Relaxed structures: Sr2CuO3

In Sr2CuO3, every Cu atom was replaced by Mn or Ni. Each began in the structure of Sr2CuO3, and the atoms and the lattice relaxed within its symmetry.

Sr2CuO3 (Immm), relaxed in optPBE-vdW (VASP):
{"group": "Immm", "cell": {"a": 3.54, "b": 3.98, "c": 12.763}, "sites": [["Cu", "2a", 0, 0, 0], ["O", "2d", 0, 0.5, 0], ["O", "4i", 0, 0, 0.1553], ["Sr", "4i", 0, 0, 0.3531]]}

Sr2MnO3 (Immm), spin-polarized, relaxed in optPBE-vdW (VASP):
{"group": "Immm", "cell": {"a": 3.615, "b": 3.918, "c": 12.784}, "sites": [["Mn", "2a", 0, 0, 0], ["O", "2d", 0, 0.5, 0], ["O", "4i", 0, 0, 0.1545], ["Sr", "4i", 0, 0, 0.353]]}

Sr2NiO3 (Immm), spin-polarized, relaxed in r2SCAN (our DFT code):
{"group": "Immm", "cell": {"a": 3.579, "b": 3.783, "c": 12.475}, "sites": [["Ni", "2a", 0, 0, 0], ["O", "2d", 0, 0.5, 0], ["O", "4i", 0, 0, 0.1526], ["Sr", "4i", 0, 0, 0.3544]]}

Sr2NiO3 (Immm), spin-polarized, relaxed in PBEsol (our DFT code):
{"group": "Immm", "cell": {"a": 3.554, "b": 3.757, "c": 12.399}, "sites": [["Ni", "2a", 0, 0, 0], ["O", "2d", 0, 0.5, 0], ["O", "4i", 0, 0, 0.1534], ["Sr", "4i", 0, 0, 0.3541]]}

Sr2NiO3 (Immm), spin-polarized, relaxed in optPBE-vdW (VASP):
{"group": "Immm", "cell": {"a": 3.601, "b": 3.834, "c": 12.665}, "sites": [["Ni", "2a", 0, 0, 0], ["O", "2d", 0, 0.5, 0], ["O", "4i", 0, 0, 0.1539], ["Sr", "4i", 0, 0, 0.354]]}

Sr2MnO3 (Immm), held on the lattice of Sr2CuO3, spin-polarized, relaxed in r2SCAN (our DFT code):
{"group": "Immm", "cell": {"a": 3.51, "b": 3.927, "c": 12.597}, "sites": [["Mn", "2a", 0, 0, 0], ["O", "2d", 0, 0.5, 0], ["O", "4i", 0, 0, 0.1545], ["Sr", "4i", 0, 0, 0.3524]]}

Sr2MnO3 (Immm), held on the lattice of Sr2CuO3, spin-polarized, relaxed in PBEsol (our DFT code):
{"group": "Immm", "cell": {"a": 3.487, "b": 3.91, "c": 12.485}, "sites": [["Mn", "2a", 0, 0, 0], ["O", "2d", 0, 0.5, 0], ["O", "4i", 0, 0, 0.1535], ["Sr", "4i", 0, 0, 0.3533]]}

Sr2MnO3 (Immm), held on the lattice of Sr2CuO3, spin-polarized, relaxed in optPBE-vdW (VASP):
{"group": "Immm", "cell": {"a": 3.54, "b": 3.98, "c": 12.763}, "sites": [["Mn", "2a", 0, 0, 0], ["O", "2d", 0, 0.5, 0], ["O", "4i", 0, 0, 0.1543], ["Sr", "4i", 0, 0, 0.3527]]}

Sr2MnO3 (Immm), held on the lattice of Sr2CuO3, spin-polarized, relaxed in HSE06 (our DFT code):
{"group": "Immm", "cell": {"a": 3.503, "b": 3.942, "c": 12.587}, "sites": [["Mn", "2a", 0, 0, 0], ["O", "2d", 0, 0.5, 0], ["O", "4i", 0, 0, 0.1548], ["Sr", "4i", 0, 0, 0.3519]]}
